Relaxed structures: Cu2ZnSnSe4

In Cu2ZnSnSe4, one Cu atom in 8 (site 1 of 2) was replaced by Si, Cr or Mo. All runs used one cell of 32 atoms, in which the atoms and the lattice relaxed.

Si substituting for Cu (site 1 of 2) in Cu2ZnSnSe4 (I-4), 1 in 8, relaxed in r2SCAN (VASP):
{"group": "I-4", "cell": {"a": 8.12, "c": 23.043}, "sites": [["Cu", "2b", 0, 0, 0.5], ["Cu", "2c", 0, 0.5, 0.25], ["Cu", "2d", 0, 0.5, 0.75], ["Cu", "8g", 0.2431, 0.7458, 0.8796], ["Se", "8g", 0.0068, 0.2415, 0.5605], ["Se", "8g", 0.0149, 0.2387, 0.0562], ["Se", "8g", 0.0358, 0.7422, 0.3107], ["Se", "8g", 0.0365, 0.7491, 0.8065], ["Si", "2a", 0, 0, 0], ["Sn", "8g", 0.2451, 0.7453, 0.635], ["Zn", "4e", 0, 0, 0.2537], ["Zn", "4f", 0, 0.5, 0.5112]]}

Si substituting for Cu (site 1 of 2) in Cu2ZnSnSe4 (I-4), 1 in 8, relaxed in PBEsol (GPAW):
{"group": "I-4", "cell": {"a": 8.056, "c": 22.82}, "sites": [["Cu", "2b", 0, 0, 0.5], ["Cu", "2c", 0, 0.5, 0.25], ["Cu", "2d", 0, 0.5, 0.75], ["Cu", "8g", 0.2434, 0.7494, 0.8825], ["Se", "8g", 0.0053, 0.2415, 0.5602], ["Se", "8g", 0.0074, 0.2421, 0.0574], ["Se", "8g", 0.0411, 0.7414, 0.3106], ["Se", "8g", 0.0443, 0.7493, 0.806], ["Si", "2a", 0, 0, 0], ["Sn", "8g", 0.2414, 0.744, 0.6378], ["Zn", "4e", 0, 0, 0.254], ["Zn", "4f", 0, 0.5, 0.5095]]}

Cr substituting for Cu (site 1 of 2) in Cu2ZnSnSe4 (I-4), 1 in 8, spin-polarized, relaxed in r2SCAN (VASP):
{"group": "I-4", "cell": {"a": 8.096, "c": 22.914}, "sites": [["Cr", "2a", 0, 0, 0], ["Cu", "2b", 0, 0, 0.5], ["Cu", "2c", 0, 0.5, 0.25], ["Cu", "2d", 0, 0.5, 0.75], ["Cu", "8g", 0.2441, 0.2499, 0.6265], ["Se", "8g", 0.0119, 0.7448, 0.8103], ["Se", "8g", 0.0128, 0.2457, 0.5598], ["Se", "8g", 0.0143, 0.2554, 0.0635], ["Se", "8g", 0.0152, 0.7484, 0.3083], ["Sn", "8g", 0.2464, 0.247, 0.3736], ["Zn", "4e", 0, 0, 0.2483], ["Zn", "4f", 0, 0.5, 0.5009]]}

Cr substituting for Cu (site 1 of 2) in Cu2ZnSnSe4 (I-4), 1 in 8, spin-polarized, relaxed in PBEsol (GPAW):
{"group": "I-4", "cell": {"a": 8.047, "c": 22.771}, "sites": [["Cr", "2a", 0, 0, 0], ["Cu", "2b", 0, 0, 0.5], ["Cu", "2c", 0, 0.5, 0.25], ["Cu", "2d", 0, 0.5, 0.75], ["Cu", "8g", 0.2453, 0.2506, 0.626], ["Se", "8g", 0.0152, 0.7447, 0.8097], ["Se", "8g", 0.0155, 0.2449, 0.5594], ["Se", "8g", 0.0169, 0.2523, 0.0621], ["Se", "8g", 0.0185, 0.7471, 0.3083], ["Sn", "8g", 0.2468, 0.7528, 0.6266], ["Zn", "4e", 0, 0, 0.2488], ["Zn", "4f", 0, 0.5, 0.5014]]}

Mo substituting for Cu (site 1 of 2) in Cu2ZnSnSe4 (I-4), 1 in 8, relaxed in r2SCAN (VASP):
{"group": "I-4", "cell": {"a": 8.118, "c": 22.976}, "sites": [["Cu", "2b", 0, 0, 0.5], ["Cu", "2c", 0, 0.5, 0.25], ["Cu", "2d", 0, 0.5, 0.75], ["Cu", "8g", 0.2442, 0.2555, 0.6254], ["Mo", "2a", 0, 0, 0], ["Se", "8g", 0.0105, 0.2435, 0.5606], ["Se", "8g", 0.0159, 0.7457, 0.8091], ["Se", "8g", 0.0217, 0.2482, 0.0586], ["Se", "8g", 0.0259, 0.7467, 0.3087], ["Sn", "8g", 0.2446, 0.2506, 0.3714], ["Zn", "4e", 0, 0, 0.2494], ["Zn", "4f", 0, 0.5, 0.506]]}

Mo substituting for Cu (site 1 of 2) in Cu2ZnSnSe4 (I-4), 1 in 8, relaxed in PBEsol (GPAW):
{"group": "I-4", "cell": {"a": 8.068, "c": 22.822}, "sites": [["Cu", "2b", 0, 0, 0.5], ["Cu", "2c", 0, 0.5, 0.25], ["Cu", "2d", 0, 0.5, 0.75], ["Cu", "8g", 0.2428, 0.2564, 0.6253], ["Mo", "2a", 0, 0, 0], ["Se", "8g", 0.0109, 0.243, 0.5603], ["Se", "8g", 0.0175, 0.7454, 0.8085], ["Se", "8g", 0.0247, 0.2464, 0.0583], ["Se", "8g", 0.0285, 0.7457, 0.3085], ["Sn", "8g", 0.2446, 0.2519, 0.3712], ["Zn", "4e", 0, 0, 0.25], ["Zn", "4f", 0, 0.5, 0.5056]]}
